Relaxed structures: Hg2AsCl2

One point defect at a time was put into Hg2AsCl2: Cl vacancy (site 2 of 3); Hg-on-Cl antisite (site 2 of 3); As interstitial. The perfect cell has 40 atoms. Its lattice was held, and the atoms relaxed.

Hg2AsCl2 (C2/m), relaxed in r2SCAN+D3(BJ)-ATM:
{"group": "C2/m", "cell": {"a": 14.051, "b": 8.257, "c": 8.916, "beta": 97.56}, "sites": [["As", "4i", 0.0415, 0, 0.3899], ["As", "4i", 0.0554, 0.5, 0.9085], ["Cl", "4i", 0.1094, 0.5, 0.4801], ["Cl", "4i", 0.1106, 0, 0.0141], ["Cl", "8j", 0.2308, 0.2238, 0.739], ["Hg", "4i", 0.2181, 0, 0.479], ["Hg", "4i", 0.2225, 0.5, 0.0423], ["Hg", "8j", 0.0187, 0.247, 0.7565]]}

A neutral Hg-on-Cl antisite (site 2 of 3) in Hg2AsCl2 (C2/m), 40-atom cell, relaxed in r2SCAN:
40
Lattice="0 -8.2978 0 -5.8286 4.1489 -8.8955 8.2727 -4.1489 -8.9375" pbc="T T T"
Hg 1.702 -6.25 -15.655
Hg 1.702 -2.048 -15.655
As 2.405 -8.298 -14.387
Hg 4.859 -8.298 -13.666
Cl 3.504 -4.149 -13.649
Cl 0.304 -4.149 -13.288
Hg -1.387 0 -13.287
As 0.984 0 -12.435
Cl 4.779 -10.186 -11.253
Cl 4.779 -6.409 -11.253
Cl -2.232 -6.004 -11.257
Cl -2.232 -2.294 -11.257
Hg 1.696 -6.263 -11.148
Hg 1.696 -2.035 -11.148
As 2.115 -4.149 -9.854
As -4.875 0 -9.573
Hg 5.168 -8.298 -9.368
Hg -1.794 -4.149 -9.317
Cl 6.76 -4.149 -9.084
Cl -0.367 0 -8.968
Cl 2.741 -8.298 -8.893
Cl -4.215 -4.149 -8.791
Hg 4.342 -4.149 -8.739
As 0.418 -4.149 -8.155
Hg -2.767 0 -8.193
As 7.325 -8.298 -8.12
Hg 0.794 -6.286 -6.859
Hg 0.794 -2.012 -6.859
Cl 4.535 -5.969 -6.652
Cl 4.535 -2.329 -6.652
Cl -2.175 -6.35 -6.438
Cl -2.175 -1.948 -6.438
As 1.364 -8.298 -5.449
Hg 3.745 -8.298 -4.697
Cl 1.992 -4.149 -4.609
Hg -2.437 0 -4.12
Hg -0.86 -4.149 -3.869
As -0.016 0 -3.441
Hg 0.69 -6.257 -2.092
Hg 0.69 -2.041 -2.092

A neutral Hg-on-Cl antisite (site 2 of 3) in Hg2AsCl2 (C2/m), 40-atom cell, relaxed in PBEsol:
40
Lattice="0 -8.276 0 -5.7714 4.138 -8.7858 8.1992 -4.138 -8.8323" pbc="T T T"
Hg 1.713 -6.24 -15.45
Hg 1.713 -2.036 -15.45
As 2.461 -8.276 -14.208
Hg 4.87 -8.276 -13.387
Cl 3.412 -4.138 -13.428
Cl 0.307 -4.138 -13.103
Hg -1.348 0 -13.142
As 1.013 0 -12.262
Cl -2.244 -6.011 -11.198
Cl -2.244 -2.265 -11.198
Cl 4.75 -10.138 -11.129
Cl 4.75 -6.414 -11.129
Hg 1.767 -6.248 -11.009
Hg 1.767 -2.028 -11.009
As 2.137 -4.138 -9.716
As -4.832 0 -9.465
Hg -1.756 -4.138 -9.387
Hg 5.096 -8.276 -9.24
Cl 6.725 -4.138 -8.943
Cl 2.686 -8.276 -8.771
Cl -4.173 -4.138 -8.765
Cl -0.381 0 -8.841
Hg 4.319 -4.138 -8.532
As 0.363 -4.138 -8.082
As 7.248 -8.276 -7.999
Hg -2.765 0 -8.037
Hg 0.686 -6.28 -6.801
Hg 0.686 -1.996 -6.801
Cl 4.554 -5.961 -6.538
Cl 4.554 -2.315 -6.538
Cl -2.216 -6.332 -6.325
Cl -2.216 -1.944 -6.325
As 1.325 -8.276 -5.415
Hg 3.71 -8.276 -4.685
Cl 1.974 -4.138 -4.628
Hg -2.454 0 -4.067
Hg -0.722 -4.138 -3.898
As -0.046 0 -3.392
Hg 0.684 -6.267 -2.036
Hg 0.684 -2.009 -2.036

A neutral Hg-on-Cl antisite (site 2 of 3) in Hg2AsCl2 (C2/m), 40-atom cell, relaxed in r2SCAN+D3(BJ)-ATM:
40
Lattice="0 -8.2574 0 -5.8431 4.1287 -8.8448 8.2076 -4.1287 -8.8303" pbc="T T T"
Hg 1.645 -6.219 -15.52
Hg 1.645 -2.039 -15.52
As 2.35 -8.257 -14.262
Hg 4.796 -8.257 -13.549
Cl 3.422 -4.129 -13.533
Cl 0.263 -4.129 -13.177
Hg -1.444 0 -13.179
As 0.918 0 -12.328
Cl -2.26 -5.983 -11.169
Cl -2.26 -2.275 -11.169
Cl 4.721 -10.147 -11.144
Cl 4.721 -6.367 -11.144
Hg 1.63 -6.23 -11.053
Hg 1.63 -2.027 -11.053
As 2.075 -4.129 -9.77
As -4.882 0 -9.519
Hg 5.11 -8.257 -9.265
Hg -1.829 -4.129 -9.23
Cl 6.712 -4.129 -9.001
Cl -0.393 0 -8.917
Cl 2.689 -8.257 -8.799
Cl -4.243 -4.129 -8.706
Hg 4.297 -4.129 -8.656
As 0.381 -4.129 -8.081
Hg -2.787 0 -8.133
As 7.265 -8.257 -8.028
Hg 0.78 -6.254 -6.795
Hg 0.78 -2.004 -6.795
Cl 4.485 -5.95 -6.584
Cl 4.485 -2.307 -6.584
Cl -2.196 -6.312 -6.391
Cl -2.196 -1.945 -6.391
As 1.349 -8.257 -5.395
Hg 3.721 -8.257 -4.637
Cl 1.956 -4.129 -4.564
Hg -2.461 0 -4.085
Hg -0.877 -4.129 -3.821
As -0.045 0 -3.409
Hg 0.669 -6.229 -2.072
Hg 0.669 -2.029 -2.072

A neutral As interstitial in Hg2AsCl2 (C2/m), 40-atom cell, relaxed in r2SCAN:
41
Lattice="0 -8.2978 0 -5.8286 4.1489 -8.8955 8.2727 -4.1489 -8.9375" pbc="T T T"
Hg 2.17 -6.202 -15.898
Hg 2.17 -2.096 -15.898
As 2.444 -8.298 -14.508
Hg 4.82 -8.298 -13.789
Cl -0.09 -4.149 -13.564
Cl 3.05 -4.149 -13.537
Hg -1.288 0 -12.977
As 1.127 0 -12.46
Hg -2.768 -4.149 -12.067
Cl 4.678 -6.419 -11.409
Cl 4.678 -1.879 -11.409
Hg 1.528 -6.264 -11.05
Hg 1.528 -2.034 -11.05
Cl -1.618 -6.065 -10.832
Cl -1.618 -2.233 -10.832
Hg 5.439 -8.298 -9.814
As 1.833 -4.149 -9.733
Cl -4.252 -4.149 -9.371
Hg 4.255 -4.149 -9.181
Cl 6.634 -4.149 -9.139
Hg -2.759 0 -8.994
Cl 2.911 -8.298 -8.911
Cl -0.348 0 -8.481
As 7.516 -8.298 -8.391
Hg -2.005 -4.149 -8.368
As 0.43 -4.149 -7.735
Cl -3.017 -1.909 -6.879
Cl -3.017 1.909 -6.879
As 4.556 -8.298 -6.623
Hg 1.223 -6.257 -6.598
Cl 4.512 -5.818 -6.643
Cl 4.512 -2.48 -6.643
Hg 1.223 -2.041 -6.598
As 2.274 -8.298 -5.568
Cl -1.061 -4.149 -4.6
Hg -2.808 0 -4.392
Cl 2.171 -4.149 -4.323
As -0.361 0 -4.036
Hg 0.073 -6.311 -2.513
Hg 0.073 -1.987 -2.513
As 0.827 -4.149 -1.283

A neutral As interstitial in Hg2AsCl2 (C2/m), 40-atom cell, relaxed in PBEsol:
41
Lattice="0 -8.276 0 -5.7714 4.138 -8.7858 8.1992 -4.138 -8.8323" pbc="T T T"
Hg 2.127 -6.171 -15.681
Hg 2.127 -2.105 -15.681
As 2.422 -8.276 -14.328
Hg 4.789 -8.276 -13.6
Cl -0.062 -4.138 -13.374
Cl 3.015 -4.138 -13.425
Hg -1.304 0 -12.802
As 1.106 0 -12.29
Hg -2.716 -4.138 -11.863
Cl 4.625 -6.377 -11.297
Cl 4.625 -1.899 -11.297
Hg 1.543 -6.235 -10.917
Hg 1.543 -2.041 -10.917
Cl -1.539 -6.075 -10.687
Cl -1.539 -2.201 -10.687
Hg 5.358 -8.276 -9.75
As 1.862 -4.138 -9.594
Cl -4.177 -4.138 -9.408
Hg 4.276 -4.138 -9.029
Cl 6.648 -4.138 -9.02
Hg -2.725 0 -8.886
Cl 2.883 -8.276 -8.765
As 7.4 -8.276 -8.289
Hg -2 -4.138 -8.252
Cl -0.35 0 -8.273
As 0.425 -4.138 -7.606
Cl -3.067 -1.949 -6.845
Cl -3.067 1.949 -6.845
As 4.541 -8.276 -6.563
Cl 4.466 -5.802 -6.56
Cl 4.466 -2.474 -6.56
Hg 1.226 -6.243 -6.493
Hg 1.226 -2.033 -6.493
As 2.276 -8.276 -5.471
Cl -1.027 -4.138 -4.567
Hg -2.784 0 -4.402
Cl 2.112 -4.138 -4.258
As -0.34 0 -4.027
Hg 0.048 -6.289 -2.498
Hg 0.048 -1.987 -2.498
As 0.808 -4.138 -1.285

A neutral As interstitial in Hg2AsCl2 (C2/m), 40-atom cell, relaxed in r2SCAN+D3(BJ)-ATM:
41
Lattice="0 -8.2574 0 -5.8431 4.1287 -8.8448 8.2076 -4.1287 -8.8303" pbc="T T T"
Hg 2.084 -6.171 -15.754
Hg 2.084 -2.087 -15.754
As 2.384 -8.257 -14.377
Hg 4.753 -8.257 -13.651
Cl -0.15 -4.129 -13.432
Cl 2.964 -4.129 -13.405
Hg -1.343 0 -12.878
As 1.062 0 -12.351
Hg -2.834 -4.129 -11.956
Cl 4.609 -6.377 -11.308
Cl 4.609 -1.881 -11.308
Hg 1.477 -6.229 -10.956
Hg 1.477 -2.029 -10.956
Cl -1.655 -6.038 -10.737
Cl -1.655 -2.219 -10.737
Hg 5.392 -8.257 -9.733
As 1.794 -4.129 -9.639
Cl -4.292 -4.129 -9.283
Hg 4.211 -4.129 -9.091
Cl 6.587 -4.129 -9.053
Hg -2.773 0 -8.928
Cl 2.874 -8.257 -8.823
Cl -0.356 0 -8.417
As 7.449 -8.257 -8.296
Hg -2.037 -4.129 -8.306
As 0.385 -4.129 -7.657
Cl -3.025 -1.89 -6.82
Cl -3.025 1.89 -6.82
As 4.53 -8.257 -6.551
Cl 4.485 -5.783 -6.573
Cl 4.485 -2.474 -6.573
Hg 1.185 -6.232 -6.537
Hg 1.185 -2.025 -6.537
As 2.247 -8.257 -5.51
Cl -1.065 -4.129 -4.563
Hg -2.824 0 -4.386
Cl 2.137 -4.129 -4.29
As -0.381 0 -4.022
Hg 0.066 -6.279 -2.5
Hg 0.066 -1.978 -2.5
As 0.837 -4.129 -1.278
